Relaxed structures: BiSb2Te3

In BiSb2Te3, one Te atom in 24 (next to 3 Sb) was replaced by S or Se. All runs used one cell of 48 atoms, in which the atoms and the lattice relaxed.

BiSb2Te3 (P-3m1), relaxed in r2SCAN+D3(BJ):
{"group": "P-3m1", "cell": {"a": 4.341, "c": 24.367}, "sites": [["Bi", "2c", 0, 0, 0.132], ["Sb", "2d", "1/3", "2/3", 0.4691], ["Sb", "2d", "1/3", "2/3", 0.7034], ["Te", "2c", 0, 0, 0.3651], ["Te", "2d", "1/3", "2/3", 0.2171], ["Te", "2d", "1/3", "2/3", 0.9392]]}

BiSb2Te3 (P-3m1), relaxed in rVV10:
{"group": "P-3m1", "cell": {"a": 4.447, "c": 24.294}, "sites": [["Bi", "2c", 0, 0, 0.1282], ["Sb", "2d", "1/3", "2/3", 0.4684], ["Sb", "2d", "1/3", "2/3", 0.7041], ["Te", "2c", 0, 0, 0.3655], ["Te", "2d", "1/3", "2/3", 0.2145], ["Te", "2d", "1/3", "2/3", 0.9444]]}

BiSb2Te3 (P-3m1), relaxed in r2SCAN+rVV10:
{"group": "P-3m1", "cell": {"a": 4.345, "c": 24.376}, "sites": [["Bi", "2c", 0, 0, 0.1319], ["Sb", "2d", "1/3", "2/3", 0.2965], ["Sb", "2d", "1/3", "2/3", 0.531], ["Te", "2c", 0, 0, 0.3651], ["Te", "2d", "1/3", "2/3", 0.0605], ["Te", "2d", "1/3", "2/3", 0.7831]]}

BiSb2Te3 (P-3m1), relaxed in HSE06+D3(BJ):
{"group": "P-3m1", "cell": {"a": 4.265, "c": 23.484}, "sites": [["Bi", "2c", 0, 0, 0.1296], ["Sb", "2d", "1/3", "2/3", 0.2976], ["Sb", "2d", "1/3", "2/3", 0.5322], ["Te", "2c", 0, 0, 0.3683], ["Te", "2d", "1/3", "2/3", 0.0556], ["Te", "2d", "1/3", "2/3", 0.7836]]}

S substituting for Te (next to 3 Sb) in BiSb2Te3 (P-3m1), 1 in 24, relaxed in r2SCAN+D3(BJ):
{"group": "P3m1", "cell": {"a": 8.651, "c": 24.349}, "sites": [["Bi", "1a", 0, 0, 0.1339], ["Bi", "1a", 0, 0, 0.8686], ["Bi", "3d", 0.0027, 0.5014, 0.1331], ["Bi", "3d", 0.5, 0, 0.8683], ["S", "1a", 0, 0, 0.3503], ["Sb", "1b", "1/3", "2/3", 0.4689], ["Sb", "1b", "1/3", "2/3", 0.7031], ["Sb", "1c", "2/3", "1/3", 0.3013], ["Sb", "1c", "2/3", "1/3", 0.5264], ["Sb", "3d", 0.1594, 0.3188, 0.2978], ["Sb", "3d", 0.166, 0.3319, 0.5299], ["Sb", "3d", 0.3293, 0.1646, 0.4662], ["Sb", "3d", 0.3335, 0.1667, 0.703], ["Te", "1a", 0, 0, 0.6344], ["Te", "1b", "1/3", "2/3", 0.2226], ["Te", "1b", "1/3", "2/3", 0.9398], ["Te", "1c", "2/3", "1/3", 0.0627], ["Te", "1c", "2/3", "1/3", 0.783], ["Te", "3d", 0.0001, 0.5001, 0.3667], ["Te", "3d", 0.1667, 0.3333, 0.7831], ["Te", "3d", 0.1668, 0.3335, 0.0613], ["Te", "3d", 0.3335, 0.1667, 0.9402], ["Te", "3d", 0.3336, 0.1668, 0.2179], ["Te", "3d", 0.5, 0, 0.6341]]}

S substituting for Te (next to 3 Sb) in BiSb2Te3 (P-3m1), 1 in 24, relaxed in rVV10:
{"group": "P3m1", "cell": {"a": 8.86, "c": 24.287}, "sites": [["Bi", "1a", 0, 0, 0.1298], ["Bi", "1a", 0, 0, 0.8721], ["Bi", "3d", 0.0025, 0.5013, 0.1299], ["Bi", "3d", 0.5, 0, 0.8718], ["S", "1a", 0, 0, 0.3526], ["Sb", "1b", "1/3", "2/3", 0.4681], ["Sb", "1b", "1/3", "2/3", 0.7035], ["Sb", "1c", "2/3", "1/3", 0.2992], ["Sb", "1c", "2/3", "1/3", 0.5271], ["Sb", "3d", 0.1591, 0.3182, 0.2981], ["Sb", "3d", 0.1659, 0.3318, 0.5302], ["Sb", "3d", 0.3295, 0.1647, 0.4655], ["Sb", "3d", 0.3336, 0.1668, 0.7034], ["Te", "1a", 0, 0, 0.6338], ["Te", "1b", "1/3", "2/3", 0.2209], ["Te", "1b", "1/3", "2/3", 0.9446], ["Te", "1c", "2/3", "1/3", 0.058], ["Te", "1c", "2/3", "1/3", 0.7853], ["Te", "3d", 0.1667, 0.3333, 0.7854], ["Te", "3d", 0.167, 0.334, 0.0566], ["Te", "3d", 0.3331, 0.1665, 0.2156], ["Te", "3d", 0.3335, 0.1668, 0.9449], ["Te", "3d", 0.5001, 0.0001, 0.6335], ["Te", "3d", 0.5002, 0.0003, 0.3668]]}

S substituting for Te (next to 3 Sb) in BiSb2Te3 (P-3m1), 1 in 24, relaxed in HSE06+D3(BJ):
{"group": "P3m1", "cell": {"a": 8.501, "c": 23.479}, "sites": [["Bi", "1a", 0, 0, 0.1311], ["Bi", "1a", 0, 0, 0.8706], ["Bi", "3d", 0.0001, 0.5, 0.8706], ["Bi", "3d", 0.0029, 0.5014, 0.131], ["S", "1a", 0, 0, 0.3547], ["Sb", "1b", "1/3", "2/3", 0.4681], ["Sb", "1b", "1/3", "2/3", 0.7015], ["Sb", "1c", "2/3", "1/3", 0.3009], ["Sb", "1c", "2/3", "1/3", 0.5267], ["Sb", "3d", 0.1594, 0.3188, 0.2995], ["Sb", "3d", 0.1659, 0.3318, 0.5314], ["Sb", "3d", 0.3274, 0.1637, 0.4649], ["Sb", "3d", 0.3336, 0.1668, 0.702], ["Te", "1a", 0, 0, 0.6314], ["Te", "1b", "1/3", "2/3", 0.2229], ["Te", "1b", "1/3", "2/3", 0.9451], ["Te", "1c", "2/3", "1/3", 0.0578], ["Te", "1c", "2/3", "1/3", 0.7838], ["Te", "3d", 0.0006, 0.5003, 0.3694], ["Te", "3d", 0.1667, 0.3334, 0.7836], ["Te", "3d", 0.1668, 0.3336, 0.0562], ["Te", "3d", 0.3334, 0.1667, 0.9451], ["Te", "3d", 0.3339, 0.1669, 0.2172], ["Te", "3d", 0.5003, 0.0005, 0.6307]]}

Se substituting for Te (next to 3 Sb) in BiSb2Te3 (P-3m1), 1 in 24, relaxed in r2SCAN+D3(BJ):
{"group": "P3m1", "cell": {"a": 8.663, "c": 24.334}, "sites": [["Bi", "1a", 0, 0, 0.1333], ["Bi", "1a", 0, 0, 0.8683], ["Bi", "3d", 0.0001, 0.5, 0.8682], ["Bi", "3d", 0.0014, 0.5007, 0.1329], ["Sb", "1b", "1/3", "2/3", 0.4687], ["Sb", "1b", "1/3", "2/3", 0.7029], ["Sb", "1c", "2/3", "1/3", 0.2994], ["Sb", "1c", "2/3", "1/3", 0.5272], ["Sb", "3d", 0.1625, 0.3249, 0.2978], ["Sb", "3d", 0.1662, 0.3323, 0.53], ["Sb", "3d", 0.3301, 0.165, 0.4667], ["Sb", "3d", 0.3335, 0.1667, 0.703], ["Se", "1a", 0, 0, 0.3574], ["Te", "1a", 0, 0, 0.6344], ["Te", "1b", "1/3", "2/3", 0.2209], ["Te", "1b", "1/3", "2/3", 0.9398], ["Te", "1c", "2/3", "1/3", 0.062], ["Te", "1c", "2/3", "1/3", 0.7829], ["Te", "3d", 0.1667, 0.3334, 0.7829], ["Te", "3d", 0.1668, 0.3335, 0.0612], ["Te", "3d", 0.3333, 0.1667, 0.9399], ["Te", "3d", 0.3334, 0.1667, 0.2178], ["Te", "3d", 0.5, 0.0001, 0.3663], ["Te", "3d", 0.5001, 0.0001, 0.6342]]}

Se substituting for Te (next to 3 Sb) in BiSb2Te3 (P-3m1), 1 in 24, relaxed in rVV10:
{"group": "P3m1", "cell": {"a": 8.874, "c": 24.273}, "sites": [["Bi", "1a", 0, 0, 0.1293], ["Bi", "1a", 0, 0, 0.8718], ["Bi", "3d", 0, 0.5, 0.8717], ["Bi", "3d", 0.0013, 0.5007, 0.1295], ["Sb", "1b", "1/3", "2/3", 0.4681], ["Sb", "1b", "1/3", "2/3", 0.7034], ["Sb", "1c", "2/3", "1/3", 0.2978], ["Sb", "1c", "2/3", "1/3", 0.528], ["Sb", "3d", 0.1624, 0.3247, 0.2976], ["Sb", "3d", 0.1662, 0.3323, 0.5306], ["Sb", "3d", 0.3299, 0.165, 0.4661], ["Sb", "3d", 0.3335, 0.1668, 0.7035], ["Se", "1a", 0, 0, 0.3593], ["Te", "1a", 0, 0, 0.6339], ["Te", "1b", "1/3", "2/3", 0.2188], ["Te", "1b", "1/3", "2/3", 0.9446], ["Te", "1c", "2/3", "1/3", 0.0572], ["Te", "1c", "2/3", "1/3", 0.7853], ["Te", "3d", 0.1667, 0.3335, 0.7853], ["Te", "3d", 0.1669, 0.3338, 0.0564], ["Te", "3d", 0.333, 0.1665, 0.2154], ["Te", "3d", 0.3333, 0.1667, 0.9447], ["Te", "3d", 0.5001, 0.0003, 0.3665], ["Te", "3d", 0.5001, 0.0003, 0.6336]]}

Se substituting for Te (next to 3 Sb) in BiSb2Te3 (P-3m1), 1 in 24, relaxed in r2SCAN+rVV10:
{"group": "P3m1", "cell": {"a": 8.671, "c": 24.348}, "sites": [["Bi", "1a", 0, 0, 0.1332], ["Bi", "1a", 0, 0, 0.8684], ["Bi", "3d", 0, 0.5, 0.8682], ["Bi", "3d", 0.0014, 0.5007, 0.1328], ["Sb", "1b", "1/3", "2/3", 0.4687], ["Sb", "1b", "1/3", "2/3", 0.703], ["Sb", "1c", "2/3", "1/3", 0.2993], ["Sb", "1c", "2/3", "1/3", 0.5272], ["Sb", "3d", 0.1624, 0.3249, 0.2977], ["Sb", "3d", 0.1662, 0.3324, 0.5301], ["Sb", "3d", 0.33, 0.165, 0.4667], ["Sb", "3d", 0.3334, 0.1667, 0.7031], ["Se", "1a", 0, 0, 0.3574], ["Te", "1a", 0, 0, 0.6344], ["Te", "1b", "1/3", "2/3", 0.2208], ["Te", "1b", "1/3", "2/3", 0.9398], ["Te", "1c", "2/3", "1/3", 0.0619], ["Te", "1c", "2/3", "1/3", 0.783], ["Te", "3d", 0.1667, 0.3334, 0.7831], ["Te", "3d", 0.1668, 0.3335, 0.0611], ["Te", "3d", 0.3333, 0.1667, 0.94], ["Te", "3d", 0.3334, 0.1667, 0.2177], ["Te", "3d", 0.5, 0, 0.3663], ["Te", "3d", 0.5001, 0.0002, 0.6342]]}

Se substituting for Te (next to 3 Sb) in BiSb2Te3 (P-3m1), 1 in 24, relaxed in HSE06+D3(BJ):
{"group": "P3m1", "cell": {"a": 8.513, "c": 23.452}, "sites": [["Bi", "1a", 0, 0, 0.1305], ["Bi", "1a", 0, 0, 0.8705], ["Bi", "3d", 0.0001, 0.5, 0.8706], ["Bi", "3d", 0.0016, 0.5008, 0.1306], ["Sb", "1b", "1/3", "2/3", 0.4678], ["Sb", "1b", "1/3", "2/3", 0.7015], ["Sb", "1c", "2/3", "1/3", 0.2994], ["Sb", "1c", "2/3", "1/3", 0.528], ["Sb", "3d", 0.1624, 0.3248, 0.2992], ["Sb", "3d", 0.1661, 0.3322, 0.5315], ["Sb", "3d", 0.3288, 0.1644, 0.4655], ["Sb", "3d", 0.3335, 0.1668, 0.702], ["Se", "1a", 0, 0, 0.3618], ["Te", "1a", 0, 0, 0.6314], ["Te", "1b", "1/3", "2/3", 0.2209], ["Te", "1b", "1/3", "2/3", 0.945], ["Te", "1c", "2/3", "1/3", 0.057], ["Te", "1c", "2/3", "1/3", 0.7837], ["Te", "3d", 0.0002, 0.5001, 0.3691], ["Te", "3d", 0.1667, 0.3334, 0.7835], ["Te", "3d", 0.1668, 0.3336, 0.056], ["Te", "3d", 0.3334, 0.1667, 0.945], ["Te", "3d", 0.3334, 0.1667, 0.217], ["Te", "3d", 0.5003, 0.0006, 0.6308]]}
